Sr5Co5In (P-6m2)

The starting structure is that of Ba5Al5Sn (P-6m2), with Al replaced by Co, Ba replaced by Sr, and Sn replaced by In.

VASP relaxed the atoms and the lattice in PBE, with PBE PAW potentials (Co, Sr_sv, In_d), a 520 eV cutoff, Gaussian smearing of 0.1 eV and 5×5×3 k-points along the computed cell's own vectors. The spins are collinear and spin–orbit coupling is left out, so no moment has an orbital part. An atom's moment is the part within a sphere round it, so the atoms' moments needn't add up to the cell's. In a test, such moments on V to Ni lay typically 0.2 to 0.4 μB from measured ordered moments. In a test, a search of spin orders like the one below ended with antiparallel spins for three in four known antiferromagnets, and with parallel ones for seven in eight ferromagnets.

Computing times, on virtual CPUs of a shared Intel Xeon server
Method | k-points | Work | Runs | Total CPU time
PBE (VASP) | 5×5×3 | 1 cell of 11 atoms, relaxed | 8 | 21 h
A total includes any relaxation, mostly from another method's geometry, and further runs for band edges, spin states, other properties or references, whose cells and meshes can differ.

The PBE formation energy is against the pure elements, each relaxed by the same method, and has no fitted corrections. In a test on known compounds, such values lay typically 0.05 eV per atom from measured enthalpies, and over 0.18 in one case of ten.

Property | Method and value
Net spin moment of the 11-atom cell | PBE gives 6.56 μB
Formation energy | PBE gives 0.110 eV/atom
Volume | PBE gives 25.90 Å³ per atom

In PBE the state given has parallel spins, and no gap or one of under 0.1 eV. Its spins started with sizes of 2.5 μB on Co. The crystal was first relaxed from a start with parallel spins, and two other patterns of signs were then tried at that geometry. The first state is the one given. The nearest other had antiparallel spins that cancel, and lay within 1 meV per atom of Co of it, above or below. So small a difference leaves the true order open. The relaxation kept the symmetry of the atoms and their starting spins. Any distortions of under 0.02 Å were then averaged out.

As the formation energy is positive, the crystal is unstable against its elements in this method.

The crystal is hexagonal, P-6m2 (No. 187), with a = 5.697 Å, c = 10.133 Å. These and the sites are of the conventional cell, and the computed one has 11 atoms.

Element | Site | Position | Spin moment in PBE (μB)
Co | 3k | 0.1941, 0.3883, 1/2 | 1.49
Co | 2g | 0, 0, 0.3726 | 1.59
Sr | 2h | 1/3, 2/3, 0.2050 | −0.04
Sr | 2i | 2/3, 1/3, 0.3370 | −0.08
Sr | 1a | 0, 0, 0 | −0.02
In | 1e | 2/3, 1/3, 0 | 0.01